Relaxed structures: ZrC

In ZrC, every Zr atom was replaced by V, Nb, Hf or Ta. Each began in the structure of ZrC, and the atoms and the lattice relaxed within its symmetry.

TaC (Fm-3m), held on the lattice of ZrC, relaxed in LDA (Quantum ESPRESSO):
{"group": "Fm-3m", "cell": {"a": 4.642}, "sites": [["C", "4b", 0, 0, 0.5], ["Ta", "4a", 0, 0, 0]]}
